Relaxed structures: Pb2WO5

The amount of Sb in Pb2WO5 was varied, by putting it in place of one Pb atom (5-fold site) in cells of 32 and 16 atoms. In each cell the atoms and the lattice relaxed.

Pb2WO5 (C2/m), relaxed in PBEsol (VASP):
{"group": "C2/m", "cell": {"a": 14.165, "b": 5.812, "c": 7.337, "beta": 112.73}, "sites": [["O", "4g", 0, 0.2534, 0], ["O", "4i", 0.0878, 0, 0.399], ["O", "4i", 0.1991, 0.5, 0.3101], ["O", "8j", 0.1464, 0.2456, 0.7829], ["Pb", "4i", 0.0099, 0.5, 0.254], ["Pb", "4i", 0.1358, 0, 0.1115], ["W", "4i", 0.1692, 0, 0.659]]}

Sb substituting for Pb (5-fold site) in Pb2WO5 (C2/m), 12.5% Sb, relaxed in PBEsol (VASP) (doubtful):
32
Lattice="-7.0479 -2.9035 0.1816 -4.1429 2.9273 -6.6262 2.8786 -5.7327 -6.736" pbc="T T T"
O -3.96 -4.228 -11.948
W -4.595 -2.81 -11.042
O -1.073 -2.784 -10.662
O -4.232 -2.869 -9.278
W -0.739 -2.848 -8.889
O -5.987 -5.768 -8.424
Pb -3.579 0.03 -8.306
Sb -3.769 -5.778 -8.109
O -1.475 -4.266 -8.097
O -1.463 -1.45 -8.038
O -8.494 -1.34 -7.927
Pb 1.227 -5.836 -7.49
Pb -5.833 -2.798 -7.332
O -4.172 -4.395 -6.681
O -4.157 -7.107 -6.65
O -4.179 -1.396 -6.593
O -4.126 1.463 -6.583
Pb -2.523 -2.839 -5.886
Pb -9.516 0.005 -5.746
O 0.309 -4.33 -5.228
O -6.789 -4.303 -5.122
O -6.868 -1.475 -5.12
Pb -4.751 0.036 -4.852
Pb -4.754 -5.73 -4.771
O -2.222 -5.643 -4.644
O -2.225 -0.071 -4.592
W -7.493 -2.908 -4.236
O -4.125 -2.938 -3.967
O -7.066 -2.915 -2.482
W -3.748 -2.837 -2.201
O -1.974 -2.719 -1.967
O -4.499 -1.421 -1.4
